Relaxed structures: ScCuO2

In ScCuO2, one Sc atom in 13 was replaced by Ti or Hf. All runs used one cell of 52 atoms, in which the atoms and the lattice relaxed.

ScCuO2 (R-3m), relaxed in r2SCAN+D3(BJ)-ATM:
{"group": "R-3m", "cell": {"a": 3.205, "c": 17.013}, "sites": [["Cu", "3a", 0, 0, 0], ["O", "6c", 0, 0, 0.1069], ["Sc", "3b", 0, 0, 0.5]]}

Ti substituting for Sc in ScCuO2 (R-3m), 1 in 13, spin-polarized, relaxed in r2SCAN:
{"group": "R-3", "cell": {"a": 11.552, "c": 17.047}, "sites": [["Cu", "3b", 0, 0, 0.5], ["Cu", "18f", 0.0242, 0.5891, 0.1667], ["Cu", "18f", 0.05, 0.1749, 0.8332], ["O", "6c", 0, 0, 0.3932], ["O", "18f", 0.0247, 0.5893, 0.2737], ["O", "18f", 0.0255, 0.5905, 0.0598], ["O", "18f", 0.0497, 0.1742, 0.9401], ["O", "18f", 0.0518, 0.1802, 0.7263], ["Sc", "18f", 0.0275, 0.59, 0.6667], ["Sc", "18f", 0.0516, 0.1797, 0.3335], ["Ti", "3a", 0, 0, 0]]}

Ti substituting for Sc in ScCuO2 (R-3m), 1 in 13, spin-polarized, relaxed in PBEsol:
{"group": "R-3", "cell": {"a": 11.504, "c": 16.936}, "sites": [["Cu", "3a", 0, 0, 0], ["Cu", "18f", 0.0246, 0.4347, 0.6666], ["Cu", "18f", 0.0508, 0.874, 0.3337], ["O", "6c", 0, 0, 0.107], ["O", "18f", 0.0254, 0.4359, 0.7736], ["O", "18f", 0.0256, 0.4348, 0.5596], ["O", "18f", 0.0491, 0.8758, 0.4409], ["O", "18f", 0.0519, 0.8717, 0.2267], ["Sc", "18f", 0.0269, 0.4371, 0.1662], ["Sc", "18f", 0.0515, 0.8719, 0.8334], ["Ti", "3b", 0, 0, 0.5]]}

Ti substituting for Sc in ScCuO2 (R-3m), 1 in 13, spin-polarized, relaxed in r2SCAN+D3(BJ)-ATM:
{"group": "R-3", "cell": {"a": 11.512, "c": 17.029}, "sites": [["Cu", "3b", 0, 0, 0.5], ["Cu", "18f", 0.0241, 0.5891, 0.1667], ["Cu", "18f", 0.05, 0.1748, 0.8332], ["O", "6c", 0, 0, 0.3933], ["O", "18f", 0.0248, 0.5893, 0.2736], ["O", "18f", 0.0255, 0.5906, 0.0599], ["O", "18f", 0.0497, 0.1742, 0.94], ["O", "18f", 0.0518, 0.1802, 0.7264], ["Sc", "18f", 0.0275, 0.59, 0.6667], ["Sc", "18f", 0.0516, 0.1797, 0.3335], ["Ti", "3a", 0, 0, 0]]}

Hf substituting for Sc in ScCuO2 (R-3m), 1 in 13, relaxed in r2SCAN:
{"group": "R-3", "cell": {"a": 11.613, "c": 17.051}, "sites": [["Cu", "3a", 0, 0, 0], ["Cu", "18f", 0.0239, 0.4349, 0.6669], ["Cu", "18f", 0.0512, 0.8724, 0.3327], ["Hf", "3b", 0, 0, 0.5], ["O", "6c", 0, 0, 0.1067], ["O", "18f", 0.0244, 0.4354, 0.7739], ["O", "18f", 0.025, 0.4356, 0.5599], ["O", "18f", 0.0507, 0.8742, 0.4401], ["O", "18f", 0.0511, 0.8716, 0.2259], ["Sc", "18f", 0.0224, 0.4332, 0.1671], ["Sc", "18f", 0.0509, 0.8716, 0.8341]]}

Hf substituting for Sc in ScCuO2 (R-3m), 1 in 13, relaxed in PBEsol:
{"group": "R-3", "cell": {"a": 11.56, "c": 16.956}, "sites": [["Cu", "3b", 0, 0, 0.5], ["Cu", "18f", 0.0238, 0.5888, 0.1669], ["Cu", "18f", 0.0509, 0.1782, 0.8326], ["Hf", "3a", 0, 0, 0], ["O", "6c", 0, 0, 0.3933], ["O", "18f", 0.0243, 0.589, 0.2738], ["O", "18f", 0.0249, 0.5894, 0.0599], ["O", "18f", 0.0509, 0.1771, 0.94], ["O", "18f", 0.0511, 0.1795, 0.7258], ["Sc", "18f", 0.0223, 0.5891, 0.6671], ["Sc", "18f", 0.0509, 0.1793, 0.3342]]}

Hf substituting for Sc in ScCuO2 (R-3m), 1 in 13, relaxed in r2SCAN+D3(BJ)-ATM:
{"group": "R-3", "cell": {"a": 11.573, "c": 17.034}, "sites": [["Cu", "3b", 0, 0, 0.5], ["Cu", "18f", 0.0238, 0.589, 0.1669], ["Cu", "18f", 0.0514, 0.1791, 0.8327], ["Hf", "3a", 0, 0, 0], ["O", "6c", 0, 0, 0.3934], ["O", "18f", 0.0244, 0.589, 0.2737], ["O", "18f", 0.025, 0.5894, 0.06], ["O", "18f", 0.0508, 0.1767, 0.94], ["O", "18f", 0.0511, 0.1795, 0.726], ["Sc", "18f", 0.0224, 0.5891, 0.6671], ["Sc", "18f", 0.0509, 0.1793, 0.3342]]}
